Relaxed structures: PdSeS

Films of PdSeS with (100) faces were cut to different thicknesses. Each has the bulk's composition, and bare surfaces. Indices refer to the conventional cell of the ordered crystal (Pca21). The in-plane lattice was held at the bulk's, and all atoms relaxed.

PdSeS (Pca21), relaxed in PBEsol (GPAW):
{"group": "Pca2_1", "cell": {"a": 5.753, "b": 5.684, "c": 7.072}, "sites": [["Pd", "4a", 0.0038, 0.7572, 0.0059], ["S", "4a", 0.1164, 0.8623, 0.5906], ["Se", "4a", 0.1125, 0.3576, 0.9036]]}

The (100) surface of PdSeS (Pca21), 5.8 Å film, relaxed in PBEsol (GPAW):
12
Lattice="5.6845 0 0 0 7.0699 0 0 0 17.2323" pbc="T T F"
S 5.008 0.928 6.331
Se 2.156 2.724 6.355
Pd 1.367 0.659 7.356
Pd 4.3 2.847 7.436
Se 3.54 6.746 7.543
S 0.684 3.771 7.74
S 0.684 0.236 9.492
Se 3.54 3.211 9.689
Pd 4.3 6.382 9.796
Pd 1.367 4.194 9.876
S 5.008 4.463 10.901
Se 2.156 6.259 10.878

The (100) surface of PdSeS (Pca21), 8.7 Å film, relaxed in PBEsol (GPAW):
18
Lattice="5.6845 0 0 0 7.0699 0 0 0 20.1182" pbc="T T F"
Se 2.198 2.803 6.332
S 5.098 0.913 6.377
Pd 1.51 0.588 7.234
Pd 4.411 3.04 7.235
Se 3.719 6.703 7.657
S 0.814 3.862 7.794
S 0.81 0.565 9.426
Se 3.604 2.739 9.514
Pd 4.316 7.066 10.042
Pd 1.368 3.531 10.076
Se 2.08 6.274 10.604
S 4.875 4.1 10.692
S 4.87 0.327 12.324
Se 1.965 3.168 12.461
Pd 4.174 4.123 12.884
Pd 1.274 6.575 12.883
S 0.586 4.448 13.741
Se 3.487 6.338 13.786

The (100) surface of PdSeS (Pca21), 11.5 Å film, relaxed in PBEsol (GPAW):
24
Lattice="5.6845 0 0 0 7.0699 0 0 0 23.0042" pbc="T T F"
Se 2.15 2.797 6.321
S 5.055 0.974 6.419
Pd 4.375 3.105 7.213
Pd 1.468 0.629 7.275
Se 3.657 6.693 7.631
S 0.782 3.934 7.749
S 0.721 0.465 9.425
Se 3.549 2.875 9.482
Pd 1.301 3.579 10.039
Pd 4.244 6.975 10.019
Se 1.987 6.253 10.737
S 4.818 4.141 10.8
S 4.818 0.606 12.204
Se 1.987 2.718 12.267
Pd 1.301 0.044 12.965
Pd 4.244 3.44 12.985
Se 3.549 6.41 13.522
S 0.721 4 13.579
S 0.782 0.399 15.255
Se 3.657 3.158 15.373
Pd 1.468 4.163 15.729
Pd 4.375 6.64 15.791
S 5.055 4.509 16.585
Se 2.15 6.332 16.683
